Hg7STe6 (I-4m2)

The starting structure is that of HgTe (F-43m), with 1/7 of the Te replaced by S in one ordered arrangement.

r2SCAN: meta-GGA DFT (VASP), gave the structure
PBEsol: plane-wave DFT (VASP), relaxed for itself
PET-OMAD-S: machine-learned potential, relaxed for itself

Computing times, on virtual CPUs of a shared Intel Xeon server
Method | k-points | One run
r2SCAN (VASP) | 6×6×6 | 5.3 min on 8 CPUs
PBEsol (VASP) | 6×6×6 | 2.4 min on 4 CPUs
MS-PBEl (VASP) | 6×6×6 | 4.1 min on 4 CPUs
HSE06 (VASP) | 3×3×3 | 8.8 min on 16 CPUs
PET-OMAD-S | n/a | under 1 s on 1 CPU
One run is the wall time to compute the 14-atom cell from scratch, at fixed geometry with those k-points, plus any analysis of its bands, orbitals and charges, which differs between methods.

The formation energy's elemental references include the S8 molecule.

The crystal is tetragonal (I-4m2). Its primitive cell in extended XYZ format, in Å:
14
Lattice="0 -4.6043 0 -4.6043 0 0 2.3022 -2.3022 -22.5305" pbc="T T T"
S 0 -2.302 -11.265
Te -2.302 -4.604 -8.318
Te -2.302 -4.604 -14.212
Te 0 -2.302 -17.534
Te -2.302 -4.604 -20.865
Te -2.302 -4.604 -1.666
Te 0 -2.302 -4.996
Hg 0 -4.604 -3.331
Hg -2.302 -2.302 -6.663
Hg 0 -4.604 -9.961
Hg -2.302 -2.302 -12.569
Hg 0 -4.604 -15.867
Hg -2.302 -2.302 -19.199
Hg -2.302 -2.302 0

Method | Formation energy (eV/atom) | Volume per atom (Å³) | Bulk modulus (GPa)
r2SCAN | −0.182 | 34.12 | n/a
PBEsol | −0.137 | 33.20 | n/a
PET-OMAD-S | −0.132 | 33.19 | 42

It has no band gap in r2SCAN.

At 0 K, PET-OMAD-S finds a vibration that is very soft or unstable.